Crystal record: YSc2InN4 (R-3m)

The starting structure is that of ScN (Fm-3m), with 1/4 of the Sc replaced by In and 1/4 of the Sc replaced by Y in one ordered arrangement.

How was it computed?
PBEsol: plane-wave DFT (Quantum ESPRESSO), gave the structure
PET-OMat-S: machine-learned potential, relaxed for itself
PBE: plane-wave DFT (VASP), relaxed for itself

Computing times, on virtual CPUs of a shared server
Method | k-points | One run
PBEsol (Quantum ESPRESSO) | 8×8×8 | 2.7 min on 8 CPUs
PBE (VASP) | 8×8×8 | not given
r2SCAN (VASP) | 8×8×8 | not given
PET-OMat-S | n/a | under 1 s on 1 CPU
One run is the wall time to compute the 8-atom cell from scratch, at fixed geometry with those k-points, plus any analysis of its bands, orbitals and charges, which differs between methods.

Where are the atoms?
data_YSc2InN4
_symmetry_space_group_name_H-M 'R-3m'
_symmetry_Int_Tables_number 166
_cell_length_a 3.277
_cell_length_b 3.277
_cell_length_c 31.692
_cell_angle_alpha 90
_cell_angle_beta 90
_cell_angle_gamma 120
loop_
_atom_site_label
_atom_site_fract_x
_atom_site_fract_y
_atom_site_fract_z
N1 0 0 0.3762
N2 0 0 0.1215
Sc1 0 0 0.2522
Y1 0 0 0.5
In1 0 0 0

Y has 6 N at 2.37 Å; Sc has 6 N at 2.25 to 2.28 Å; In has 6 N at 2.33 Å.

What is known of its stability?
At 0 K, PET-OMat-S finds no imaginary vibration in a supercell of 32 atoms.

What does the calculation predict?
Property | PBEsol | PET-OMat-S | PBE
Formation energy (eV/atom) | −1.448 | −1.326 | −1.268
Bulk modulus (GPa) | 192 | 173 | n/a
Shear modulus (GPa) | 120 | 105 | n/a